Trigonal Ta2Ti3VN6 from first principles

This crystal was built from Ta2Nb3VN6 (P3m1; itself made from TaN by substitution) by replacing Nb by Ti.

Method
r2SCAN: meta-GGA DFT (VASP), gave the structure
PBEsol: plane-wave DFT (VASP), relaxed for itself
PET-OMat-S: machine-learned potential, relaxed for itself

Computing times, on virtual CPUs of a shared server
Method | k-points | One run
r2SCAN (VASP) | 12×12×2 | not given
r2SCAN (GPAW) | 12×12×2 | 5.6 min on 8 CPUs
PBEsol (VASP) | 12×12×2 | not given
rSCAN (GPAW) | 12×12×2 | 9 min on 8 CPUs
PET-OMat-S | n/a | under 1 s on 1 CPU
One run is the wall time to compute the 12-atom cell from scratch, at fixed geometry with those k-points, plus any analysis of its bands, orbitals and charges, which differs between methods.

The density of states is a broadened average over interpolated bands, and can be 20% or more from the value at the Fermi level itself.

Structure
The crystal is trigonal, P3m1 (No. 156), with a = 2.921 Å, c = 16.221 Å. Its sites are N 1c (2/3, 1/3, 0.2376), 1b (1/3, 2/3, 0.0749), 1c (2/3, 1/3, 0.5978), 1b (1/3, 2/3, 0.4182), 1c (2/3, 1/3, 0.9160), 1b (1/3, 2/3, 0.7553); V 1a (0, 0, 0.6778); Ti 1a (0, 0, 0.9953), 1a (0, 0, 0.1556), 1a (0, 0, 0.8354); Ta 1a (0, 0, 0.3273), 1a (0, 0, 0.5089).

Properties
Method | Formation energy (eV/atom) | Volume per atom (Å³) | Bulk modulus (GPa) | Density of states within 0.4 eV of E_F (states/eV per atom)
r2SCAN | −1.409 | 9.99 | n/a | 0.47
PBEsol | −1.422 | 9.79 | n/a | 0.49
PET-OMat-S | −1.250 | 10.11 | 274 | n/a

It has no band gap in r2SCAN, and the states at the Fermi level are mainly Ti d and V d.

Stability
At 0 K, PET-OMat-S finds it unstable, with imaginary vibration in a supercell of 48 atoms (down to 137i cm⁻¹).